Relaxed structures: SrTiSb2

Films of SrTiSb2 with (11-20) faces were cut to different thicknesses. Each has the bulk's composition, and bare surfaces. Indices refer to the conventional cell of the ordered crystal (R-3m). The in-plane lattice was held at the bulk's, and all atoms relaxed.

The (11-20) surface of SrTiSb2 (R-3m), 4.1 Å film, relaxed in r2SCAN (VASP):
8
Lattice="7.8582 -0.0415 0 -2.1999 6.9197 0 0 0 15.0531" pbc="T T F"
Sb 1.807 1.4 6.296
Sb 3.852 5.478 6.296
Sr -1.1 3.46 6.362
Ti 3.929 -0.021 7.336
Ti 2.829 3.439 7.717
Sr 0 0 8.691
Sb 4.952 2.018 8.757
Sb 0.707 4.86 8.757

The (11-20) surface of SrTiSb2 (R-3m), 4.1 Å film, relaxed in PBEsol (VASP):
8
Lattice="7.8247 0 0 -2.1547 6.7777 0 0 0 15.0531" pbc="T T F"
Sb 1.789 1.362 6.312
Sb 3.881 5.416 6.312
Sr -1.077 3.389 6.363
Ti 3.912 0 7.341
Ti 2.835 3.389 7.713
Sr 0 0 8.69
Sb 4.958 2.027 8.741
Sb 0.712 4.751 8.741

The (11-20) surface of SrTiSb2 (R-3m), 6.2 Å film, relaxed in r2SCAN (VASP):
12
Lattice="7.8582 -0.0415 0 -2.1999 6.9197 0 0 0 17.1061" pbc="T T F"
Sr -1.1 3.46 6.098
Sb 2.037 1.848 6.315
Sb 3.621 5.03 6.315
Ti 3.929 -0.021 7.185
Sr 0 0 8.553
Sb 5.287 1.928 8.553
Ti 2.829 3.439 8.553
Sb 0.371 4.95 8.553
Ti 3.929 -0.021 9.922
Sb 2.037 1.848 10.791
Sb 3.621 5.03 10.791
Sr -1.1 3.46 11.008

The (11-20) surface of SrTiSb2 (R-3m), 6.2 Å film, relaxed in PBEsol (VASP):
12
Lattice="7.8247 0 0 -2.1547 6.7777 0 0 0 17.1061" pbc="T T F"
Sr -1.077 3.389 6.096
Sb 2.086 1.905 6.291
Sb 3.584 4.872 6.291
Ti 3.912 0 7.221
Sr 0 0 8.553
Sb 5.294 1.939 8.553
Ti 2.835 3.389 8.553
Sb 0.376 4.838 8.553
Ti 3.912 0 9.885
Sb 2.086 1.905 10.815
Sb 3.584 4.872 10.815
Sr -1.077 3.389 11.01

The (11-20) surface of SrTiSb2 (R-3m), 8.2 Å film, relaxed in r2SCAN (VASP):
16
Lattice="7.8582 -0.0415 0 -2.1999 6.9197 0 0 0 19.1592" pbc="T T F"
Sb 1.975 1.681 6.23
Sb 3.683 5.198 6.23
Sr -1.1 3.46 6.335
Ti 3.929 -0.021 7.012
Sr 0 0 8.299
Ti 2.829 3.439 8.257
Sb 5.076 1.708 8.675
Sb 0.583 5.17 8.675
Sb 1.683 1.71 10.484
Sb 3.976 5.168 10.484
Ti 3.929 -0.021 10.903
Sr -1.1 3.46 10.86
Ti 2.829 3.439 12.147
Sr 0 0 12.824
Sb 4.783 1.738 12.93
Sb 0.876 5.141 12.93

The (11-20) surface of SrTiSb2 (R-3m), 8.2 Å film, relaxed in PBEsol (VASP):
16
Lattice="7.8247 0 0 -2.1547 6.7777 0 0 0 19.1592" pbc="T T F"
Sb 1.979 1.693 6.294
Sb 3.691 5.085 6.294
Sr -1.077 3.389 6.414
Ti 3.912 0 7.062
Sr 0 0 8.302
Ti 2.835 3.389 8.342
Sb 5.077 1.696 8.722
Sb 0.593 5.082 8.722
Sb 1.671 1.693 10.437
Sb 3.999 5.085 10.437
Ti 3.912 0 10.817
Sr -1.077 3.389 10.858
Ti 2.835 3.389 12.097
Sr 0 0 12.745
Sb 4.769 1.696 12.865
Sb 0.901 5.081 12.865
